Relaxed structures: GaSbP6

Films of GaSbP6 with (11-20) faces were cut to different thicknesses. Each has the bulk's composition, and bare surfaces. Indices refer to the conventional cell of the ordered crystal (R3m). The in-plane lattice was held at the bulk's, and all atoms relaxed.

The (11-20) surface of GaSbP6 (R3m), 7.3 Å film, relaxed in PBEsol (VASP):
16
Lattice="7.7766 -0.0003 0 -0.4926 5.2989 0 0 0 20.0409" pbc="T T F"
P 3.646 4.222 6.705
P 3.997 1.13 6.828
Sb 1.5 1.38 7.694
P 2.042 3.913 8.204
P 5.445 1.417 8.448
Ga 5.205 3.776 8.533
P 0.137 1.138 9.933
P 7.163 4.218 9.954
P 4.025 1.138 10.108
P 3.275 4.218 10.086
Ga 1.317 3.776 11.508
P 1.557 1.417 11.592
P 5.931 3.913 11.837
Sb 5.388 1.38 12.347
P 0.109 1.13 13.213
P -0.242 4.222 13.335

The (11-20) surface of GaSbP6 (R3m), 10.9 Å film, relaxed in PBEsol (VASP):
24
Lattice="7.7766 -0.0003 0 -0.4926 5.2989 0 0 0 23.6747" pbc="T T F"
P 3.981 1.142 6.698
P 3.684 4.237 6.731
Sb 1.532 1.334 7.794
P 2.029 3.894 8.175
P 5.374 1.447 8.36
Ga 5.252 3.841 8.608
P 3.843 1.137 9.929
P 3.239 4.192 10.016
P 0.185 1.117 10.111
P 7.238 4.207 10.086
P 1.591 1.312 11.837
Sb 5.588 1.371 11.837
Ga 1.662 3.778 11.837
P 5.853 4.025 11.837
P 0.185 1.117 13.563
P 7.238 4.207 13.589
P 3.843 1.137 13.745
P 3.239 4.192 13.658
Ga 5.252 3.841 15.067
P 5.374 1.447 15.315
P 2.029 3.894 15.499
Sb 1.532 1.334 15.881
P 3.684 4.237 16.944
P 3.981 1.142 16.976

The (11-20) surface of GaSbP6 (R3m), 14.5 Å film, relaxed in PBEsol (VASP):
32
Lattice="7.7766 -0.0003 0 -0.4926 5.2989 0 0 0 27.3084" pbc="T T F"
P 4.012 1.158 6.644
P 3.624 4.246 6.755
Sb 1.562 1.347 7.788
P 1.99 3.913 8.223
P 5.318 1.451 8.37
Ga 5.211 3.86 8.605
P 3.751 1.145 9.921
P 7.207 4.217 10.034
P 0.169 1.13 10.097
P 3.21 4.204 10.058
P 1.595 1.317 11.809
Sb 5.594 1.375 11.782
P 5.853 3.992 11.805
Ga 1.752 3.796 11.998
P 0.118 1.088 13.478
P 7.306 4.15 13.485
P 4.006 1.088 13.83
P 3.418 4.15 13.823
Ga 5.64 3.796 15.311
P 5.483 1.317 15.499
Sb 1.705 1.375 15.527
P 1.965 3.993 15.503
P 4.057 1.13 17.211
P 3.319 4.217 17.274
P 7.098 4.204 17.25
P 7.64 1.145 17.387
Ga 1.323 3.86 18.703
P 1.43 1.451 18.939
P 5.879 3.913 19.086
Sb 5.45 1.347 19.52
P -0.264 4.246 20.553
P 0.124 1.159 20.665

The (11-20) surface of GaSbP6 (R3m), 18.2 Å film, relaxed in PBEsol (VASP):
40
Lattice="7.7766 -0.0003 0 -0.4926 5.2989 0 0 0 30.9422" pbc="T T F"
P 4.022 1.16 6.617
P 3.631 4.249 6.76
Sb 1.579 1.343 7.787
P 1.984 3.913 8.213
P 5.301 1.458 8.366
Ga 5.199 3.867 8.625
P 3.71 1.156 9.896
P 0.137 1.138 10.098
P 3.183 4.213 10.054
P 7.186 4.221 10.065
Sb 5.585 1.388 11.746
P 1.555 1.334 11.808
P 5.827 3.994 11.845
Ga 1.726 3.811 11.993
P 0.064 1.093 13.482
P 7.282 4.159 13.527
P 4.024 1.093 13.811
P 3.41 4.15 13.78
P 5.507 1.321 15.471
Sb 1.738 1.363 15.471
Ga 5.657 3.846 15.471
P 1.966 3.959 15.471
P 4.024 1.093 17.132
P 3.41 4.15 17.162
P 7.282 4.159 17.415
P 0.064 1.093 17.46
Ga 1.726 3.811 18.949
P 1.555 1.334 19.134
P 5.827 3.994 19.097
Sb 5.585 1.388 19.196
P 0.137 1.138 20.844
P 3.183 4.213 20.889
P 7.186 4.221 20.878
P 3.71 1.156 21.046
Ga 5.199 3.867 22.317
P 5.301 1.458 22.577
P 1.984 3.913 22.729
Sb 1.579 1.343 23.155
P 3.631 4.249 24.183
P 4.022 1.16 24.325
